Relaxed structures: ZrNbZn2

Films of ZrNbZn2 with (010) faces were cut to different thicknesses. Each has the bulk's composition, and bare surfaces. Indices refer to the conventional cell of the ordered crystal (Amm2). The in-plane lattice was held at the bulk's, and all atoms relaxed.

ZrNbZn2 (Amm2), relaxed in PBE (VASP):
{"group": "Amm2", "cell": {"a": 4.109, "b": 3.164, "c": 10.911}, "sites": [["Nb", "2b", 0.5, 0, 0.6703], ["Zn", "2a", 0, 0, 0.0677], ["Zn", "2b", 0.5, 0, 0.9361], ["Zr", "2a", 0, 0, 0.3259]]}

The (010) surface of ZrNbZn2 (Amm2), 4.7 Å film, relaxed in PBE (VASP):
12
Lattice="4.1092 0 0 0 10.9113 0 0 0 16.1661" pbc="T T F"
Zn 2.055 1.972 6.479
Zn 0 3.474 6.613
Zr 0 6.278 6.622
Nb 2.055 10.086 6.83
Zr 0 0.818 8.083
Nb 2.055 4.715 8.083
Zn 2.055 7.49 8.083
Zn 0 8.825 8.083
Nb 2.055 10.086 9.336
Zr 0 6.278 9.544
Zn 0 3.474 9.553
Zn 2.055 1.972 9.687

The (010) surface of ZrNbZn2 (Amm2), 6.3 Å film, relaxed in PBE (VASP):
16
Lattice="4.1092 0 0 0 10.9113 0 0 0 17.7491" pbc="T T F"
Zn 2.055 1.934 6.386
Zn 0 3.467 6.572
Zr 0 6.306 6.668
Nb 2.055 10.082 6.937
Zr 0 0.877 8.03
Zn 2.055 7.484 8.05
Nb 2.055 4.63 8.118
Zn 0 8.865 8.093
Nb 2.055 10.086 9.631
Zn 2.055 2.028 9.699
Zn 0 3.409 9.657
Zr 0 6.333 9.719
Nb 2.055 4.626 10.812
Zr 0 0.85 11.081
Zn 0 8.923 11.177
Zn 2.055 7.39 11.364

The (010) surface of ZrNbZn2 (Amm2), 7.9 Å film, relaxed in PBE (VASP):
20
Lattice="4.1092 0 0 0 10.9113 0 0 0 19.3321" pbc="T T F"
Zn 2.055 1.995 6.507
Zn 0 3.461 6.628
Zr 0 6.251 6.557
Nb 2.055 10.138 6.882
Nb 2.055 4.665 7.999
Zn 2.055 7.459 7.989
Zn 0 8.852 8.037
Zr 0 0.829 8.075
Zn 2.055 2.033 9.666
Zn 0 3.504 9.666
Zr 0 6.338 9.666
Nb 2.055 9.936 9.666
Zr 0 0.829 11.258
Nb 2.055 4.665 11.333
Zn 2.055 7.459 11.343
Zn 0 8.852 11.295
Nb 2.055 10.138 12.45
Zn 0 3.461 12.704
Zn 2.055 1.995 12.825
Zr 0 6.251 12.775

The (010) surface of ZrNbZn2 (Amm2), 9.5 Å film, relaxed in PBE (VASP):
24
Lattice="4.1092 0 0 0 10.9113 0 0 0 20.9152" pbc="T T F"
Zn 2.055 1.996 6.508
Zr 0 6.258 6.57
Zn 0 3.457 6.654
Nb 2.055 10.11 6.861
Nb 2.055 4.686 8.023
Zn 2.055 7.471 8.039
Zn 0 8.836 8.024
Zr 0 0.81 8.074
Zn 0 3.492 9.639
Nb 2.055 9.988 9.57
Zn 2.055 2.031 9.67
Zr 0 6.332 9.657
Zn 2.055 7.487 11.246
Zr 0 0.876 11.258
Nb 2.055 4.532 11.345
Zn 0 8.948 11.276
Zr 0 6.266 12.841
Zn 2.055 2.015 12.876
Zn 0 3.38 12.891
Nb 2.055 10.142 12.892
Nb 2.055 4.654 14.054
Zr 0 0.802 14.345
Zn 0 8.913 14.261
Zn 2.055 7.452 14.407
